Relaxed structures: Y2O3

Films of Y2O3 with (0001) faces were cut to different thicknesses. Each has the bulk's composition, and bare surfaces. The in-plane lattice was held at the bulk's, and all atoms relaxed.

The (0001) surface of Y2O3 (R-3c), 5.0 Å film, relaxed in PBEsol (Quantum ESPRESSO):
10
Lattice="5.7541 0 0 -2.877 4.9832 0 0 0 17.226" pbc="T T F"
Y 2.877 1.661 6.765
O -0.922 1.661 7.403
O 1.9 3.354 7.403
O -0.977 4.951 7.403
Y 0 0 8.613
Y 0 3.322 8.613
O 0.922 1.661 9.823
O -1.9 3.354 9.823
O 0.977 4.952 9.823
Y 2.877 1.661 10.461

The (0001) surface of Y2O3 (R-3c), 7.5 Å film, relaxed in PBEsol (Quantum ESPRESSO):
15
Lattice="5.7541 0 0 -2.877 4.9832 0 0 0 19.7161" pbc="T T F"
Y 2.877 1.661 6.992
O -0.855 1.75 7.37
O 1.789 3.368 7.37
O -0.934 4.848 7.37
Y 0 0 8.307
Y 0 3.322 8.756
O 3.992 0 9.858
O 0.881 1.526 9.858
O -1.996 3.457 9.858
Y 2.877 1.661 10.96
Y 0 0 11.409
O 1.943 0.135 12.346
O 4.666 1.615 12.346
O 2.022 3.233 12.346
Y 0 3.322 12.724

The (0001) surface of Y2O3 (R-3c), 10.0 Å film, relaxed in PBEsol (Quantum ESPRESSO):
20
Lattice="5.7541 0 0 -2.877 4.9832 0 0 0 22.2063" pbc="T T F"
Y 2.877 1.661 6.826
O -0.898 1.766 7.369
O 1.797 3.322 7.369
O -0.899 4.878 7.369
Y 0 0 8.289
Y 0 3.322 8.797
O 0.856 1.486 9.833
O -2.018 3.499 9.833
O 1.162 4.982 9.833
Y 2.877 1.661 10.742
Y 0 0 11.464
O 2.021 0.175 12.374
O 4.592 1.662 12.374
O 2.018 3.145 12.374
Y 0 3.322 13.409
Y 2.877 1.661 13.917
O 0.899 1.766 14.837
O -1.797 3.322 14.837
O 0.898 4.878 14.837
Y 0 0 15.38
